Relaxed structures: WB

One point defect at a time was put into WB: B vacancy; W vacancy; B interstitial. The perfect cell has 32 atoms. Its lattice was held, and the atoms relaxed.

WB (C2/c), relaxed in LDA:
{"group": "C2/c", "cell": {"a": 4.385, "b": 4.385, "c": 8.67, "beta": 104.65}, "sites": [["B", "8f", 0.1561, 0.3749, 0.5621], ["W", "8f", 0.1971, 0.1251, 0.144]]}

A neutral B vacancy in WB (C2/c), 32-atom cell, relaxed in LDA:
31
Lattice="-6.2017 0 0 0 6.2017 0 1.5504 1.5504 -8.3882" pbc="T T T"
W -4.651 3.099 -7.516
W -1.551 3.098 -7.531
W -4.651 6.205 -7.506
W -1.55 6.204 -7.51
B -3.097 1.553 -6.813
B -0.003 1.553 -6.811
B -0.003 4.65 -6.812
B -3.098 4.65 -6.815
B -3.102 3.096 -5.785
B 0 3.103 -5.785
B -3.097 6.206 -5.776
B -0.005 6.198 -5.777
W -4.656 1.552 -5.078
W -1.545 1.556 -5.08
W -4.649 4.649 -5.077
W -1.554 4.646 -5.077
W -3.1 3.102 -3.308
W -0.001 3.119 -3.3
W -3.1 6.2 -3.307
W 0.001 6.185 -3.301
B -4.652 1.551 -2.602
B -1.548 1.551 -2.604
B -4.676 4.653 -2.598
B -1.524 4.652 -2.599
B -0.001 1.55 -1.58
B -3.101 4.65 -1.573
B -3.101 1.55 -1.544
W -4.675 3.127 -0.893
W -1.526 3.127 -0.892
W -4.677 6.175 -0.893
W -1.527 6.175 -0.892

A neutral W vacancy in WB (C2/c), 32-atom cell, relaxed in LDA:
31
Lattice="-6.2017 0 0 0 6.2017 0 1.5504 1.5504 -8.3882" pbc="T T T"
W -4.65 3.097 -7.494
W -4.651 6.203 -7.462
W -1.552 6.201 -7.499
B -3.058 1.586 -6.834
B -0.039 1.584 -6.838
B -3.062 4.619 -6.833
B -0.04 4.616 -6.843
B -3.046 3.102 -5.862
B -0.054 3.103 -5.873
B -3.095 6.202 -5.772
B -0.004 6.201 -5.777
W -4.657 1.547 -5.06
W -1.547 1.564 -5.09
W -1.542 4.64 -5.099
W -4.659 4.654 -5.069
W -3.112 3.105 -3.334
W 0.01 3.109 -3.314
W -3.111 6.196 -3.321
W 0.007 6.192 -3.301
B -4.646 1.546 -2.593
B -1.558 1.555 -2.609
B -1.553 4.645 -2.583
B -4.651 4.654 -2.568
B -3.101 1.551 -1.579
B -3.099 4.651 -1.565
B 0.001 1.552 -1.549
B 0 4.649 -1.526
W -4.627 3.085 -0.865
W -1.572 3.085 -0.866
W -4.627 6.217 -0.858
W -1.572 6.22 -0.878

A neutral B interstitial in WB (C2/c), 32-atom cell, relaxed in LDA:
33
Lattice="-6.2017 0 0 0 6.2017 0 1.5504 1.5504 -8.3882" pbc="T T T"
W -4.707 3.035 -7.516
W -1.503 3.048 -7.468
W -4.66 6.278 -7.52
W -1.538 6.261 -7.482
B -3.046 4.652 -6.898
B -0.044 4.681 -6.909
B -3.1 1.558 -6.76
B -0.002 1.54 -6.733
B -3.086 3.082 -5.779
B -3.087 6.223 -5.786
B -0.012 6.222 -5.765
B -0.015 3.074 -5.74
W -4.65 4.646 -5.409
W -4.643 1.553 -5.06
W -1.551 4.65 -5.118
W -1.557 1.551 -4.994
B -4.658 4.649 -3.536
W -3.138 3.167 -3.271
W 0.033 3.163 -3.274
W -3.14 6.132 -3.263
W 0.035 6.135 -3.269
B -1.553 1.549 -2.647
B -4.655 1.551 -2.638
B -1.55 4.646 -2.581
B -4.644 4.648 -2.036
B -3.091 1.556 -1.637
B -0.011 1.552 -1.634
B -3.071 4.643 -1.373
B -0.031 4.645 -1.392
W -1.556 3.049 -0.872
W -1.559 6.245 -0.888
W -4.645 2.96 -0.786
W -4.638 6.341 -0.793
